Relaxed structures: Cd3Zn4O7

In Cd3Zn4O7, every Zn atom was replaced by Mg or Cu. Each began in the structure of Cd3Zn4O7, and the atoms and the lattice relaxed within its symmetry.

Cd3Zn4O7 (Imm2), relaxed in PBEsol (Quantum ESPRESSO):
{"group": "Imm2", "cell": {"a": 3.331, "b": 23.468, "c": 4.832}, "sites": [["Cd", "2b", 0, 0.5, 0.0016], ["Cd", "4d", 0, 0.3523, 0.996], ["O", "2a", 0, 0, 0.7935], ["O", "4d", 0, 0.1432, 0.7884], ["O", "4d", 0, 0.2778, 0.7186], ["O", "4d", 0, 0.4266, 0.7246], ["Zn", "4d", 0, 0.0719, 0.0036], ["Zn", "4d", 0, 0.2152, 0.9962]]}

Cd3Mg4O7 (Imm2), relaxed in PBEsol (Quantum ESPRESSO):
{"group": "Imm2", "cell": {"a": 3.352, "b": 23.627, "c": 4.803}, "sites": [["Cd", "2a", 0, 0, 0.9988], ["Cd", "4d", 0, 0.1471, 0.0045], ["Mg", "4d", 0, 0.2845, 0.0033], ["Mg", "4d", 0, 0.428, 0.997], ["O", "2b", 0, 0.5, 0.2067], ["O", "4d", 0, 0.0731, 0.2774], ["O", "4d", 0, 0.2219, 0.2791], ["O", "4d", 0, 0.3567, 0.2109]]}

Cd3Cu4O7 (Imm2), spin-polarized, relaxed in PBEsol (Quantum ESPRESSO):
{"group": "Imm2", "cell": {"a": 3.709, "b": 26.691, "c": 3.228}, "sites": [["Cd", "2a", 0, 0, 0.0019], ["Cd", "4d", 0, 0.1455, 0.9984], ["Cu", "4d", 0, 0.2818, 0.9564], ["Cu", "4d", 0, 0.4275, 0.0083], ["O", "2b", 0, 0.5, 0.9167], ["O", "4d", 0, 0.0725, 0.6257], ["O", "4d", 0, 0.2198, 0.6358], ["O", "4d", 0, 0.3549, 0.9411]]}
